Relaxed structures: TiO2

In TiO2, one Ti atom in 10 was replaced by P, Rh or La. All runs used one cell of 30 atoms, in which the atoms and the lattice relaxed.

TiO2 (I41/amd), relaxed in vdW-DF2 (VASP):
{"group": "I4_1/amd", "origin": 2, "cell": {"a": 3.85, "c": 9.838}, "sites": [["O", "8e", 0, 0.25, 0.1684], ["Ti", "4b", 0, 0.25, 0.375]]}

P substituting for Ti in TiO2 (I41/amd), 1 in 10, spin-polarized, relaxed in r2SCAN (our DFT code):
{"group": "I-4", "cell": {"a": 8.381, "c": 9.432}, "sites": [["O", "4e", 0, 0, 0.1802], ["O", "4f", 0, 0.5, 0.0414], ["O", "8g", 0.0908, 0.1838, 0.9755], ["O", "8g", 0.0931, 0.7066, 0.2888], ["O", "8g", 0.0948, 0.1997, 0.5441], ["O", "8g", 0.1109, 0.6979, 0.7035], ["P", "2a", 0, 0, 0], ["Ti", "2c", 0, 0.5, 0.25], ["Ti", "8g", 0.0963, 0.1983, 0.7481], ["Ti", "8g", 0.1104, 0.6967, 0.496]]}

P substituting for Ti in TiO2 (I41/amd), 1 in 10, spin-polarized, relaxed in PBEsol (our DFT code):
{"group": "I-4", "cell": {"a": 8.368, "c": 9.394}, "sites": [["O", "4e", 0, 0, 0.1811], ["O", "4f", 0, 0.5, 0.041], ["O", "8g", 0.0909, 0.1845, 0.9751], ["O", "8g", 0.0936, 0.7064, 0.2885], ["O", "8g", 0.0948, 0.1997, 0.5432], ["O", "8g", 0.1105, 0.6979, 0.7039], ["P", "2a", 0, 0, 0], ["Ti", "2c", 0, 0.5, 0.25], ["Ti", "8g", 0.0965, 0.1987, 0.7477], ["Ti", "8g", 0.1103, 0.6967, 0.4961]]}

P substituting for Ti in TiO2 (I41/amd), 1 in 10, spin-polarized, relaxed in vdW-DF2 (VASP):
{"group": "I-4", "cell": {"a": 8.548, "c": 9.684}, "sites": [["O", "4e", 0, 0, 0.1801], ["O", "4f", 0, 0.5, 0.0423], ["O", "8g", 0.0909, 0.1844, 0.9742], ["O", "8g", 0.0936, 0.7062, 0.2896], ["O", "8g", 0.0951, 0.1996, 0.5449], ["O", "8g", 0.1106, 0.6977, 0.7026], ["P", "2a", 0, 0, 0], ["Ti", "2c", 0, 0.5, 0.25], ["Ti", "8g", 0.097, 0.1984, 0.7481], ["Ti", "8g", 0.1099, 0.6967, 0.4964]]}

P substituting for Ti in TiO2 (I41/amd), 1 in 10, spin-polarized, relaxed in r2SCAN+rVV10 (our DFT code):
{"group": "I-4", "cell": {"a": 8.372, "c": 9.384}, "sites": [["O", "4e", 0, 0, 0.1808], ["O", "4f", 0, 0.5, 0.0405], ["O", "8g", 0.0907, 0.1839, 0.9759], ["O", "8g", 0.0928, 0.7067, 0.2882], ["O", "8g", 0.0947, 0.1997, 0.5432], ["O", "8g", 0.1108, 0.6981, 0.7043], ["P", "2a", 0, 0, 0], ["Ti", "2c", 0, 0.5, 0.25], ["Ti", "8g", 0.096, 0.1984, 0.748], ["Ti", "8g", 0.1104, 0.6967, 0.496]]}

Rh substituting for Ti in TiO2 (I41/amd), 1 in 10, spin-polarized, relaxed in r2SCAN (our DFT code):
{"group": "I-4", "cell": {"a": 8.5, "c": 9.506}, "sites": [["O", "4e", 0, 0, 0.2059], ["O", "4f", 0, 0.5, 0.0429], ["O", "8g", 0.0985, 0.1984, 0.544], ["O", "8g", 0.0987, 0.7008, 0.2907], ["O", "8g", 0.1006, 0.7, 0.7092], ["O", "8g", 0.1034, 0.2042, 0.9604], ["Rh", "2a", 0, 0, 0], ["Ti", "2c", 0, 0.5, 0.25], ["Ti", "8g", 0.0996, 0.7005, 0.4974], ["Ti", "8g", 0.1016, 0.2037, 0.7507]]}

Rh substituting for Ti in TiO2 (I41/amd), 1 in 10, spin-polarized, relaxed in PBEsol (our DFT code):
{"group": "I-4", "cell": {"a": 8.476, "c": 9.479}, "sites": [["O", "4e", 0, 0, 0.2076], ["O", "4f", 0, 0.5, 0.0424], ["O", "8g", 0.0984, 0.1985, 0.5436], ["O", "8g", 0.0997, 0.7003, 0.2904], ["O", "8g", 0.1013, 0.699, 0.7084], ["O", "8g", 0.1023, 0.2032, 0.962], ["Rh", "2a", 0, 0, 0], ["Ti", "2c", 0, 0.5, 0.25], ["Ti", "8g", 0.1004, 0.2027, 0.7495], ["Ti", "8g", 0.1004, 0.6999, 0.4974]]}

Rh substituting for Ti in TiO2 (I41/amd), 1 in 10, spin-polarized, relaxed in vdW-DF2 (VASP):
{"group": "I-4", "cell": {"a": 8.668, "c": 9.78}, "sites": [["O", "4e", 0, 0, 0.2065], ["O", "4f", 0, 0.5, 0.0438], ["O", "8g", 0.0986, 0.1986, 0.5445], ["O", "8g", 0.0986, 0.7007, 0.292], ["O", "8g", 0.1, 0.7004, 0.7091], ["O", "8g", 0.1042, 0.2055, 0.9578], ["Rh", "2a", 0, 0, 0], ["Ti", "2c", 0, 0.5, 0.25], ["Ti", "8g", 0.0984, 0.701, 0.4968], ["Ti", "8g", 0.1015, 0.2045, 0.751]]}

Rh substituting for Ti in TiO2 (I41/amd), 1 in 10, spin-polarized, relaxed in r2SCAN+rVV10 (our DFT code):
{"group": "I-4", "cell": {"a": 8.494, "c": 9.448}, "sites": [["O", "4e", 0, 0, 0.2071], ["O", "4f", 0, 0.5, 0.0419], ["O", "8g", 0.0985, 0.1983, 0.5432], ["O", "8g", 0.0985, 0.7009, 0.2898], ["O", "8g", 0.1006, 0.7001, 0.71], ["O", "8g", 0.1034, 0.204, 0.9614], ["Rh", "2a", 0, 0, 0], ["Ti", "2c", 0, 0.5, 0.25], ["Ti", "8g", 0.0996, 0.7004, 0.4976], ["Ti", "8g", 0.1016, 0.2035, 0.7507]]}

La substituting for Ti in TiO2 (I41/amd), 1 in 10, spin-polarized, relaxed in r2SCAN (our DFT code):
{"group": "I-4", "cell": {"a": 8.543, "c": 10.081}, "sites": [["La", "2a", 0, 0, 0], ["O", "4e", 0, 0, 0.2376], ["O", "4f", 0, 0.5, 0.0375], ["O", "8g", 0.0866, 0.6994, 0.7261], ["O", "8g", 0.0974, 0.1973, 0.545], ["O", "8g", 0.1051, 0.6879, 0.3067], ["O", "8g", 0.1351, 0.2147, 0.9309], ["Ti", "2c", 0, 0.5, 0.25], ["Ti", "8g", 0.0931, 0.6998, 0.5009], ["Ti", "8g", 0.103, 0.2017, 0.7398]]}

La substituting for Ti in TiO2 (I41/amd), 1 in 10, spin-polarized, relaxed in PBEsol (our DFT code):
{"group": "I-4", "cell": {"a": 8.519, "c": 10.017}, "sites": [["La", "2a", 0, 0, 0], ["O", "4e", 0, 0, 0.238], ["O", "4f", 0, 0.5, 0.0369], ["O", "8g", 0.0854, 0.6983, 0.7216], ["O", "8g", 0.0989, 0.1966, 0.5433], ["O", "8g", 0.1066, 0.687, 0.3068], ["O", "8g", 0.1357, 0.212, 0.9306], ["Ti", "2c", 0, 0.5, 0.25], ["Ti", "8g", 0.0927, 0.6996, 0.5036], ["Ti", "8g", 0.1048, 0.2008, 0.7394]]}

La substituting for Ti in TiO2 (I41/amd), 1 in 10, spin-polarized, relaxed in vdW-DF2 (VASP) (doubtful: it relaxed to a cell whose proportions differ from the given one's by over 8%):
{"group": "I-4", "cell": {"a": 8.525, "c": 11.05}, "sites": [["La", "2a", 0, 0, 0], ["O", "4e", 0, 0, 0.2166], ["O", "4f", 0, 0.5, 0.0516], ["O", "8g", 0.0729, 0.1945, 0.5643], ["O", "8g", 0.0936, 0.6986, 0.3017], ["O", "8g", 0.0958, 0.7011, 0.7685], ["O", "8g", 0.149, 0.2306, 0.9329], ["Ti", "2c", 0, 0.5, 0.25], ["Ti", "8g", 0.0917, 0.7075, 0.4801], ["Ti", "8g", 0.0951, 0.207, 0.7491]]}

La substituting for Ti in TiO2 (I41/amd), 1 in 10, spin-polarized, relaxed in r2SCAN+rVV10 (our DFT code):
{"group": "I-4", "cell": {"a": 8.53, "c": 10.018}, "sites": [["La", "2a", 0, 0, 0], ["O", "4e", 0, 0, 0.2391], ["O", "4f", 0, 0.5, 0.0364], ["O", "8g", 0.0857, 0.6986, 0.7243], ["O", "8g", 0.0981, 0.1968, 0.5436], ["O", "8g", 0.107, 0.6867, 0.3066], ["O", "8g", 0.1365, 0.2127, 0.9306], ["Ti", "2c", 0, 0.5, 0.25], ["Ti", "8g", 0.0933, 0.6997, 0.5028], ["Ti", "8g", 0.1046, 0.201, 0.7393]]}
